Relaxed structures from a DFT study of Al on In's site in InP (F-43m); neutral

They can include metastable forms, forms that only their symmetry keeps from distorting, and reference structures, such as a clean host or a free molecule. Many lattices were held, and may come from another functional.

A supercell with the defect (1 Al, 31 In and 32 P atoms), relaxed in r2SCAN:
64
Lattice="0 11.8937 0 -11.8937 0 0 0 0 11.8937" pbc="T T T"
Al -0.001 0 0.001
In -8.953 2.94 0.002
In -2.943 2.94 0
In -5.948 5.946 0.001
In -0.001 5.945 0.001
In -8.954 8.952 0.001
In -2.941 8.952 0.001
In -5.948 11.892 0.001
P -10.502 1.392 1.39
P -1.389 10.505 1.389
P -4.458 1.486 1.484
P -7.449 4.445 1.477
P -1.485 4.459 1.485
P -10.408 7.436 1.484
P -4.443 7.451 1.476
P -7.434 10.409 1.485
In -8.953 0 2.943
In -2.942 -0.001 2.942
In 0 2.94 2.943
In -0.001 8.952 2.941
In -5.951 2.971 2.973
In -8.923 5.943 2.973
In -2.972 5.95 2.972
In -5.944 8.921 2.972
P -7.448 1.479 4.444
P -10.415 4.445 4.443
P -1.476 7.451 4.443
P -4.443 10.417 4.443
P -1.484 1.486 4.458
P -4.458 4.46 4.458
P -7.433 7.435 4.459
P -10.407 10.409 4.457
In -8.923 2.971 5.945
In -5.948 5.945 5.948
In -0.001 5.946 5.948
In -2.972 8.921 5.944
In -5.948 11.892 5.948
In -0.001 11.892 5.948
In -2.972 2.97 5.951
In -8.923 8.921 5.952
P -10.408 1.486 7.434
P -4.443 1.479 7.448
P -1.477 4.445 7.448
P -7.434 4.46 7.434
P -4.459 7.435 7.433
P -10.415 7.451 7.449
P -7.449 10.417 7.449
P -1.485 10.409 7.434
In -5.945 2.97 8.923
In -8.924 5.95 8.924
In -2.973 5.943 8.923
In -5.952 8.921 8.923
In -8.954 -0.001 8.954
In -2.942 0 8.954
In -0.002 2.94 8.953
In -0.001 8.952 8.954
P -7.434 1.487 10.408
P -4.443 4.445 10.415
P -10.407 4.459 10.407
P -1.484 7.436 10.407
P -7.449 7.451 10.415
P -4.457 10.409 10.407
P -1.39 1.392 10.502
P -10.502 10.505 10.502

A supercell with the defect (1 Al, 107 In and 108 P atoms), relaxed in r2SCAN:
216
Lattice="0 17.8406 0 -17.8406 0 0 0 0 17.8406" pbc="T T T"
In -11.894 0 0
In -5.947 0 0
Al 0.001 0.001 -0.001
In -14.904 2.936 0.001
In -2.937 2.936 0
In -8.92 2.972 0
In -11.908 5.932 0.001
In -5.932 5.932 -0.001
In 0 5.946 0
In -14.869 8.92 0
In -8.92 8.92 0
In -2.972 8.92 0
In -11.908 11.908 -0.001
In -5.932 11.908 0.001
In 0 11.894 0
In -14.904 14.904 0
In -8.92 14.869 0
In -2.936 14.904 0
P -16.453 1.387 1.388
P -1.386 16.454 1.386
P -10.408 1.487 1.487
P -4.457 1.484 1.484
P -13.406 4.435 1.479
P -7.431 4.458 1.485
P -1.484 4.457 1.484
P -16.354 7.433 1.486
P -10.414 7.427 1.482
P -4.457 7.431 1.485
P -13.383 10.409 1.486
P -7.427 10.414 1.482
P -1.487 10.408 1.487
P -16.357 13.384 1.485
P -10.409 13.383 1.486
P -4.435 13.406 1.478
P -13.384 16.356 1.484
P -7.433 16.354 1.487
In -14.904 0 2.937
In -2.936 0 2.936
In 0 2.936 2.936
In 0 14.905 2.936
In -8.92 0 2.972
In -11.902 2.97 2.97
In -5.943 2.971 2.971
In -14.871 5.938 2.97
In -8.922 5.945 2.97
In -2.971 5.943 2.971
In -11.896 8.919 2.97
In -5.945 8.922 2.97
In 0 8.92 2.972
In -14.869 11.898 2.971
In -8.919 11.896 2.97
In -2.97 11.902 2.97
In -11.898 14.869 2.971
In -5.938 14.871 2.97
P -13.406 1.479 4.435
P -16.362 4.435 4.435
P -1.478 13.406 4.435
P -4.434 16.362 4.435
P -7.431 1.486 4.457
P -1.485 1.484 4.457
P -10.411 4.456 4.456
P -4.46 4.46 4.459
P -13.384 7.43 4.456
P -7.433 7.434 4.457
P -1.486 7.431 4.457
P -16.355 10.409 4.457
P -10.407 10.407 4.457
P -4.456 10.411 4.456
P -13.381 13.381 4.459
P -7.43 13.384 4.456
P -16.357 16.356 4.457
P -10.409 16.355 4.458
In -11.908 0.001 5.932
In -5.932 -0.001 5.932
In 0 0 5.947
In -14.871 2.97 5.939
In -8.921 2.97 5.945
In -2.972 2.972 5.942
In -11.896 5.945 5.945
In -5.946 5.947 5.946
In 0.001 5.932 5.932
In -14.87 8.919 5.945
In -8.92 8.921 5.945
In -2.97 8.922 5.945
In -11.894 11.894 5.947
In -5.945 11.896 5.945
In -0.001 11.908 5.932
In -14.869 14.869 5.943
In -8.919 14.871 5.945
In -2.97 14.871 5.939
P -16.354 1.487 7.433
P -10.414 1.482 7.427
P -4.458 1.486 7.431
P -13.384 4.456 7.43
P -7.433 4.458 7.433
P -1.486 4.458 7.431
P -16.358 7.427 7.427
P -10.408 7.433 7.433
P -4.457 7.433 7.433
P -13.383 10.407 7.433
P -7.433 10.408 7.433
P -1.482 10.414 7.427
P -16.355 13.383 7.431
P -10.407 13.384 7.433
P -4.456 13.384 7.43
P -13.383 16.355 7.431
P -7.427 16.359 7.427
P -1.487 16.354 7.433
In -14.869 0 8.92
In -8.92 0 8.92
In -2.972 0 8.92
In -11.896 2.97 8.919
In -5.945 2.97 8.922
In 0 2.972 8.92
In -14.871 5.945 8.919
In -8.92 5.946 8.92
In -2.97 5.945 8.922
In -11.895 8.92 8.921
In -5.945 8.92 8.92
In 0 8.92 8.92
In -14.87 11.896 8.921
In -8.92 11.895 8.92
In -2.97 11.896 8.919
In -11.896 14.871 8.922
In -5.945 14.871 8.919
In 0 14.869 8.92
P -13.383 1.486 10.409
P -7.427 1.482 10.414
P -1.486 1.487 10.408
P -16.355 4.457 10.41
P -10.407 4.457 10.407
P -4.456 4.456 10.411
P -13.383 7.433 10.407
P -7.432 7.433 10.408
P -1.482 7.427 10.414
P -16.358 10.414 10.414
P -10.408 10.408 10.408
P -4.457 10.407 10.407
P -13.384 13.384 10.41
P -7.433 13.384 10.407
P -1.485 13.383 10.409
P -16.354 16.354 10.408
P -10.414 16.359 10.414
P -4.457 16.355 10.409
In -11.908 -0.001 11.908
In -5.932 0.001 11.908
In 0 0 11.894
In -14.87 2.971 11.898
In -8.919 2.97 11.896
In -2.97 2.97 11.902
In -11.895 5.946 11.895
In -5.945 5.945 11.896
In -0.001 5.932 11.908
In -14.87 8.921 11.896
In -8.92 8.92 11.895
In -2.97 8.919 11.896
In -11.896 11.896 11.896
In -5.946 11.894 11.894
In 0.001 11.908 11.908
In -14.871 14.87 11.902
In -8.922 14.87 11.896
In -2.971 14.87 11.897
P -16.356 1.484 13.384
P -10.41 1.486 13.383
P -4.435 1.478 13.406
P -1.479 4.435 13.406
P -13.382 4.459 13.381
P -7.43 4.456 13.384
P -16.355 7.431 13.383
P -10.407 7.433 13.383
P -4.456 7.43 13.384
P -13.384 10.411 13.384
P -7.433 10.407 13.383
P -1.486 10.409 13.383
P -16.362 13.406 13.406
P -10.411 13.384 13.384
P -4.459 13.382 13.381
P -13.405 16.362 13.406
P -7.431 16.355 13.383
P -1.484 16.356 13.384
In -14.904 -0.001 14.904
In -8.92 0 14.869
In -2.936 -0.001 14.904
In -0.001 2.936 14.904
In -11.898 2.971 14.87
In -5.939 2.97 14.871
In -14.87 5.942 14.87
In -8.919 5.945 14.87
In -2.97 5.939 14.871
In -11.896 8.921 14.87
In -5.945 8.919 14.87
In 0 8.92 14.869
In -14.871 11.902 14.871
In -8.921 11.896 14.87
In -2.971 11.898 14.869
In -11.902 14.87 14.871
In -5.943 14.869 14.869
In 0 14.904 14.904
P -13.384 1.484 16.357
P -7.433 1.487 16.354
P -4.435 4.435 16.362
P -16.356 4.456 16.357
P -10.41 4.457 16.355
P -13.383 7.431 16.355
P -7.427 7.427 16.358
P -1.486 7.433 16.354
P -16.354 10.408 16.354
P -10.414 10.414 16.358
P -4.457 10.409 16.355
P -13.406 13.406 16.362
P -7.431 13.383 16.355
P -1.484 13.384 16.356
P -10.408 16.354 16.354
P -4.457 16.356 16.357
P -1.388 1.387 16.453
P -16.453 16.452 16.453

A supercell with the defect (1 Al, 31 In and 32 P atoms), relaxed in HSE06 with r2SCAN's correction to the forces for the k-mesh:
64
Lattice="0 11.8446 0 -11.8446 0 0 0 0 11.8446" pbc="T T T"
Al -0.002 -0.001 0.002
In -8.914 2.93 0.001
In -2.932 2.93 0.001
In -5.923 5.921 0.001
In -0.001 5.92 0.001
In -8.916 8.914 0.002
In -2.932 8.912 0.001
In -5.923 11.843 0
P -10.452 1.392 1.39
P -1.392 10.454 1.391
P -4.44 1.48 1.478
P -7.417 4.428 1.472
P -1.479 4.441 1.478
P -10.365 7.405 1.478
P -4.426 7.418 1.471
P -7.404 10.366 1.479
In -8.913 0 2.933
In -2.932 0 2.932
In -0.001 2.93 2.932
In -0.001 8.913 2.932
In -5.926 2.959 2.96
In -8.886 5.919 2.96
In -2.96 5.925 2.96
In -5.92 8.884 2.96
P -7.416 1.474 4.427
P -1.478 1.48 4.44
P -10.371 4.428 4.426
P -4.439 4.442 4.439
P -7.402 7.405 4.44
P -1.471 7.418 4.426
P -10.364 10.366 4.439
P -4.426 10.373 4.426
In -8.885 2.96 5.92
In -2.96 2.958 5.926
In -5.923 5.921 5.922
In -0.001 5.921 5.923
In -8.886 8.884 5.927
In -2.96 8.884 5.92
In -5.923 11.843 5.924
In 0 11.843 5.923
P -10.364 1.481 7.403
P -4.426 1.473 7.417
P -7.403 4.443 7.403
P -1.472 4.428 7.417
P -10.372 7.419 7.417
P -4.44 7.404 7.402
P -7.418 10.373 7.418
P -1.479 10.366 7.403
In -8.915 0.001 8.915
In -0.001 2.93 8.914
In -5.92 2.959 8.885
In -8.886 5.925 8.886
In -2.96 5.919 8.886
In -5.927 8.884 8.886
In -0.001 8.913 8.916
In -2.932 11.843 8.915
P -7.403 1.481 10.364
P -10.364 4.441 10.364
P -4.426 4.428 10.371
P -7.418 7.419 10.372
P -1.478 7.405 10.365
P -4.439 10.365 10.364
P -1.39 1.392 10.453
P -10.453 10.456 10.453

A supercell with the defect (1 Al, 31 In and 32 P atoms), relaxed in PBEsol with r2SCAN's correction to the forces for the k-mesh:
64
Lattice="0 11.8636 0 -11.8636 0 0 0 0 11.8636" pbc="T T T"
In -5.932 0 0
Al -0.001 -0.001 0.002
In -8.931 2.933 0.002
In -2.934 2.933 0
In -5.932 5.931 0
In 0 5.931 0
In -8.932 8.93 0.001
In -2.935 8.928 0.002
P -10.473 1.389 1.389
P -1.388 10.476 1.388
P -4.446 1.483 1.481
P -7.429 4.434 1.472
P -1.48 4.449 1.48
P -10.381 7.417 1.481
P -4.433 7.431 1.474
P -7.414 10.383 1.48
In -8.93 0 2.935
In 0 2.933 2.934
In -0.003 8.928 2.935
In -2.936 11.861 2.935
In -5.936 2.963 2.964
In -8.9 5.927 2.965
In -2.966 5.933 2.966
In -5.931 8.898 2.966
P -7.429 1.475 4.432
P -1.481 1.483 4.446
P -10.389 4.434 4.432
P -4.447 4.448 4.447
P -7.416 7.416 4.448
P -1.474 7.431 4.432
P -10.381 10.382 4.446
P -4.433 10.39 4.432
In -5.932 -0.001 5.933
In 0 0 5.932
In -8.899 2.965 5.93
In -2.965 2.962 5.936
In -5.932 5.931 5.932
In 0 5.931 5.932
In -8.901 8.898 5.937
In -2.966 8.898 5.931
P -10.381 1.484 7.415
P -4.432 1.474 7.43
P -1.473 4.434 7.429
P -7.414 4.45 7.415
P -10.389 7.432 7.43
P -4.448 7.416 7.415
P -7.43 10.391 7.429
P -1.48 10.383 7.414
In -8.931 -0.001 8.931
In -0.003 2.933 8.931
In -5.929 2.964 8.9
In -8.901 5.934 8.901
In -2.965 5.927 8.9
In -5.938 8.898 8.901
In -0.001 8.93 8.931
In -2.934 11.862 8.931
P -7.415 1.484 10.38
P -10.381 4.448 10.381
P -4.432 4.434 10.389
P -7.43 7.432 10.39
P -1.481 7.417 10.381
P -4.446 10.382 10.381
P -1.388 1.39 10.474
P -10.474 10.476 10.474
